Pd3Pt2NiGe3 (Pm)

The starting structure is that of Pd2Ge (P-62m), with 1/6 of the Pd replaced by Ni and 1/3 of the Pd replaced by Pt in one ordered arrangement.

r2SCAN: meta-GGA DFT (VASP), gave the structure
MACE-MPA-0: machine-learned potential, relaxed for itself

Computing times, on virtual CPUs of a shared Intel Xeon server
Method | k-points | One run
r2SCAN (VASP) | 6×9×6 | not given
r2SCAN (GPAW) | 6×9×6 | 13 min on 8 CPUs
r2SCAN+rVV10 (VASP) | 6×9×6 | not given
MACE-MPA-0 | n/a | under 1 s on 1 CPU
One run is the wall time to compute the 9-atom cell from scratch, at fixed geometry with those k-points, plus any analysis of its bands, orbitals and charges, which differs between methods.

The properties listed below are for a state with no moment on Ni. The density of states is a broadened average over interpolated bands, and can be 20% or more from the value at the Fermi level itself. The k-mesh alone can make changes of about 3% in the density of states, so its trend here is hardly resolved.

The crystal is monoclinic (Pm). Its primitive cell in extended XYZ format, in Å:
9
Lattice="3.3464 0 -5.6289 0 -3.5833 0 -6.5527 0 -0.0035" pbc="T T T"
Ni -0.827 0 -1.445
Ge -0.003 0 -3.666
Ge -3.155 0 -1.882
Ge -0.039 -1.792 -0.029
Pd 1.209 -1.792 -2.214
Pd -2.564 -1.792 -0.143
Pd -4.805 0 -0.021
Pt -1.86 -1.792 -3.372
Pt 2.424 0 -4.125

Method | Formation energy (eV/atom) | Volume per atom (Å³) | Bulk modulus (GPa) | Density of states at E_F (states/eV per atom)
r2SCAN | −0.456 | 14.69 | n/a | 0.23
MACE-MPA-0 | −0.462 | 15.02 | 163 | n/a

It has no band gap in r2SCAN.

At 0 K, MACE-MPA-0 finds no imaginary vibration in a supercell of 72 atoms.